Crystal record: Sr2Ca2Ni3F14 (P-62m)

The starting structure is that of Sr4Zn3F14 (P-62m), with Zn replaced by Ni, and the Sr on one of its sites replaced by Ca.

Method
VASP relaxed the atoms and the lattice in PBE+U, with PBE PAW potentials (F, Ca_pv, Ni_pv, Sr_sv), a 520 eV cutoff, Gaussian smearing of 0.05 eV, U = 6.2 eV on Ni d and 4×4×3 k-points along the computed cell's own vectors. r2SCAN was run once at that geometry, with no U, from the same starting spins. The spins are collinear and spin–orbit coupling is left out, so no moment has an orbital part. An atom's moment is the part within a sphere round it, so the atoms' moments needn't add up to the cell's. In a test, such moments on V to Ni lay typically 0.2 to 0.4 μB from measured ordered moments. In a test, a search of spin orders like the one below ended with antiparallel spins for three in four known antiferromagnets, and with parallel ones for seven in eight ferromagnets.

Computing times, on virtual CPUs of a shared server
Method | k-points | Work | Runs | Total CPU time
PBE+U (VASP) | 4×4×3 | 1 cell of 21 atoms, relaxed | 5 | 1.9 h
r2SCAN (VASP) | 4×4×3 | 1 cell of 21 atoms, fixed geometry | 1 | 89 min
A total includes any relaxation, mostly from another method's geometry, and further runs for band edges, spin states, other properties or references, whose cells and meshes can differ.

The PBE+U formation energy is against the pure elements, each relaxed by the same method but with no U on Ni. It includes the fitted corrections of Wang et al. (2021) that the Materials Project uses: −0.462 eV for each F and −2.541 eV for each Ni. In a test on known compounds, such values lay typically 0.05 eV per atom from measured enthalpies, and over 0.18 in one case of ten. It doesn't show whether the crystal is stable against other compounds.

Results
Net spin moment of the 21-atom cell: PBE+U gives 2.00 μB, r2SCAN gives 1.99 μB
Formation energy: PBE+U gives −3.390 eV/atom
Volume: PBE+U gives 13.15 Å³ per atom

In PBE+U the state given has antiparallel spins that don't cancel, and a gap at the computed k-points. Its spins started with sizes of 3 μB on Ni. The crystal was first relaxed from a start with parallel spins, and one other pattern of signs was then tried at that geometry. That lay 3 meV per atom of Ni below the first state, so it was relaxed in its turn and is the one given. The first had parallel spins, with a net moment of 6.00 μB for this cell. So small a difference leaves the true order open. The relaxation kept the symmetry of the atoms and their starting spins. Any distortions of under 0.02 Å were then averaged out.

Structure
The crystal is hexagonal (P-62m). Its 21-atom cell in fractional coordinates:
a, b, c = 6.764, 6.764, 6.971 Å; α, β, γ = 90°, 90°, 120°
F 0.2318 0 0
F 0 0.6003 0.7266
F 0.3997 0.3997 0.7266
F 0.6667 0.3333 0
F 0.3333 0.6667 0
F 0.6003 0 0.7266
F 0.7682 0.7682 0
F 0.7556 0.7556 0.5
F 0 0.2444 0.5
F 0.2444 0 0.5
F 0.6003 0 0.2734
F 0 0.6003 0.2734
F 0.3997 0.3997 0.2734
F 0 0.2318 0
Ca 0 0 0.2643
Ca 0 0 0.7357
Ni 0.5305 0 0
Ni 0.4695 0.4695 0
Ni 0 0.5305 0
Sr 0.3333 0.6667 0.5
Sr 0.6667 0.3333 0.5

Spin moments in μB, in the same order of atoms:
PBE+U: 0.03 −0.02 0.02 0.02 0.02 0.02 0.03 0.00 0.00 0.00 0.02 −0.02 0.02 −0.02 0.00 0.00 1.84 1.84 −1.84 0.00 0.00
r2SCAN: 0.05 −0.04 0.04 0.03 0.03 0.04 0.05 0.00 0.00 0.00 0.04 −0.04 0.04 −0.04 0.00 0.00 1.76 1.76 −1.75 0.00 0.00